Crystal record: V2SO6 (P42/mnm)

The starting structure is that of Cr2TeO6 (P42/mnm), with Cr replaced by V, and Te replaced by S.

VASP relaxed the atoms and the lattice in PBE+U, with PBE PAW potentials (O, S, V_pv), a 520 eV cutoff, Gaussian smearing of 0.05 eV, U = 3.25 eV on V d and 5×5×3 k-points along the computed cell's own vectors. r2SCAN was run once at that geometry, with no U, from the same starting spins. The spins are collinear and spin–orbit coupling is left out, so no moment has an orbital part. An atom's moment is the part within a sphere round it, so the atoms' moments needn't add up to the cell's. In a test, such moments on V to Ni lay typically 0.2 to 0.4 μB from measured ordered moments. In a test, a search of spin orders like the one below ended with antiparallel spins for three in four known antiferromagnets, and with parallel ones for seven in eight ferromagnets.

Computing times, on virtual CPUs of a shared Intel Xeon server
Method | k-points | Work | Runs | Total CPU time
PBE+U (VASP) | 5×5×3 | 1 cell of 18 atoms, relaxed | 6 | 1.7 h
r2SCAN (VASP) | 5×5×3 | 1 cell of 18 atoms, fixed geometry | 1 | 14 min
A total includes any relaxation, mostly from another method's geometry, and further runs for band edges, spin states, other properties or references, whose cells and meshes can differ.

A machine-learned potential finds that the relaxed structure, once disturbed, distorts and gains about 173 meV per atom or more. In a metal, r2SCAN tends to overstate moments. The PBE+U formation energy is against the pure elements, each relaxed by the same method but with no U on V. It includes the fitted corrections of Wang et al. (2021) that the Materials Project uses: −0.687 eV for each O and −1.700 eV for each V. In a test on known compounds, such values lay typically 0.05 eV per atom from measured enthalpies, and over 0.18 in one case of ten. It doesn't show whether the crystal is stable against other compounds.

The crystal is tetragonal, P42/mnm (No. 136), with a = 4.509 Å, c = 9.035 Å. These and the sites are of the conventional cell, and the computed one has 18 atoms.

Element | Site | Position | Spin moment in PBE+U (μB) | Spin moment in r2SCAN (μB)
O | 4g | 0.3008, 0.6992, 0 | −0.04 | −0.06
O | 8j | 0.1968, 0.1968, 0.1653 | −0.06 | −0.10
S | 2a | 0, 0, 0 | 0.03 | 0.02
V | 4e | 0, 0, 0.3340 | 1.10 | 1.18

Property | Method and value
Net spin moment of the 18-atom cell | PBE+U gives 4.00 μB, r2SCAN gives 4.00 μB
Formation energy | PBE+U gives −1.805 eV/atom
Volume | PBE+U gives 10.20 Å³ per atom

In PBE+U the state given has parallel spins, and no gap or one of under 0.1 eV. Its spins started with sizes of 3 μB on V. The crystal was first relaxed from a start with parallel spins, and two other patterns of signs were then tried at that geometry. The first state is the one given. The nearest other had antiparallel spins that cancel, and lay 15 meV per atom of V above it. An order that wasn't tried may lie lower. The relaxation kept the symmetry of the atoms and their starting spins. Any distortions of under 0.02 Å were then averaged out.